HfNi5As (P4/mmm)

This crystal was built from TiNi5As (P4/mmm) by replacing Ti by Hf.

The geometry is from r2SCAN (VASP, 500 eV cutoff) under symmetry constraints. Single-point runs followed with the hybrid HSE06 (VASP) and RPA@r2SCAN (VASP). Values from the machine-learned potential SevenNet-0 follow a separate relaxation.

Computing times, on virtual CPUs of a shared Intel Xeon server
Method | k-points | One run
r2SCAN (VASP) | 10×10×6 | not given
r2SCAN (GPAW) | 10×10×6 | 7.2 min on 8 CPUs
MS2 (VASP) | 10×10×6 | not given
HSE06 (VASP) | 8×8×6 | not given
RPA@r2SCAN (VASP) | n/a | not given
SevenNet-0 | n/a | under 1 s on 1 CPU
PBEsol+DMFT (w2dynamics) | 12×12×8 | not given
One run is the wall time to compute the 7-atom cell from scratch, at fixed geometry with those k-points, plus any analysis of its bands, orbitals and charges, which differs between methods. HSE06 (VASP) takes its exact exchange from every second k-point along each axis. The RPA's time for a cell covers about twenty starts of its program, on the primitive cell and several k-meshes, which count as one run. DMFT's k-points and times are for primitive cells, which can have fewer atoms, and one run covers its bands and all the iterations of its loop.

The properties listed below are for a state with no moment on Ni. The RPA's numerical error is about 5 meV per atom in a crystal with a clear gap and 15 in one without, or at times three times that, so it doesn't resolve smaller differences. Its formation energies count from magnetic elements whose own energies can be 0.1 to 0.2 eV per atom off. HSE06 tends to make a metal's bands too wide and its moments too large, so a GGA is often nearer to measurement. The density of states is a broadened average over interpolated bands, and can be 20% or more from the value at the Fermi level itself.

The crystal is tetragonal (P4/mmm). Its primitive cell in POSCAR format:
HfNi5As
1.0
3.7142 0 0
0 3.7142 0
0 0 6.5463
Hf Ni As
1 5 1
Direct
0 0 0
0.5 0.5 0
0 0.5 0.2826
0 0.5 0.7174
0.5 0 0.2826
0.5 0 0.7174
0.5 0.5 0.5

At 0 K, SevenNet-0 finds no imaginary vibration in a supercell of 56 atoms.

Formation energy (eV/atom): r2SCAN gives −0.377, RPA@r2SCAN gives −0.331, SevenNet-0 gives −0.406
Volume per atom (Å³): r2SCAN gives 12.90, SevenNet-0 gives 13.16
Bulk modulus (GPa): SevenNet-0 gives 181
Density of states at E_F (states/eV per atom): r2SCAN gives 0.48, HSE06 gives 0.30

It has no band gap in r2SCAN, and the states at the Fermi level are mainly Ni d. It has none in HSE06 either. VdW-DF2 in the program VASP disagrees on the volume per atom, giving 14.48 Å³. Dynamical mean-field theory (PBEsol+DMFT in w2dynamics; U = 8.5 eV and J = 0.93 eV on Ni d; a static U of 2 eV on As p) describes the paramagnet at 600 K. Such results depend on U and J, and some true Mott insulators stay metals. The paramagnet is a Fermi liquid. It has a mass enhancement of 1.3 and no large unscreened d moment.